Computed properties of TaSi4CGe4 (R3m)

This crystal was derived from SnSi4CGe4 (R3m; itself made from SiGe by substitution) by replacing Sn by Ta.

Structure relaxed by PBE in the program VASP. Relaxed separately: the machine-learned potential PET-MAD-S 1.6 and r2SCAN (VASP).

Computing times, on virtual CPUs of a shared server
Method | k-points | One run
PBE (VASP) | 10×10×10 | 3 min on 4 CPUs
r2SCAN (VASP) | 10×10×10 | 3.4 min on 8 CPUs
PET-MAD-S 1.6 | n/a | under 1 s on 1 CPU
One run is the wall time to compute the 10-atom cell from scratch, at fixed geometry with those k-points, plus any analysis of its bands, orbitals and charges, which differs between methods.

A machine-learned potential finds that this structure, once disturbed, distorts and gains at least 151 meV per atom. The density of states is a broadened average over interpolated bands, and can be 20% or more from the value at the Fermi level itself. The formation energy's elemental references include diamond-cubic C.

The crystal is trigonal (R3m). Its primitive cell in extended XYZ format, in Å:
10
Lattice="-3.8339 0 0 1.9169 -3.3202 0 1.9169 1.1067 15.5546" pbc="T T T"
C 0 -2.213 8.973
Si 0 -2.213 15.455
Si 1.917 -1.107 12.165
Si 0 0 8.901
Si -1.917 -1.107 3.18
Ge 1.917 -1.107 14.579
Ge 0 0 11.326
Ge -1.917 -1.107 5.564
Ge 0 0 2.315
Ta 0 -2.213 6.98

Method | Formation energy (eV/atom) | Volume per atom (Å³) | Bulk modulus (GPa) | Density of states at E_F (states/eV per atom)
PBE | 0.369 | 19.80 | n/a | 0.36
PET-MAD-S 1.6 | 0.332 | 19.29 | 84 | n/a
r2SCAN | n/a | 19.52 | n/a | 0.28

It has no band gap in PBE. The tight-binding model GFN1-xTB has no result, as it relaxes the crystal to another structure.

At 0 K, PET-MAD-S 1.6 finds it unstable, with imaginary vibration in a supercell of 40 atoms (down to 223i cm⁻¹). In PBE it is unstable against its elements.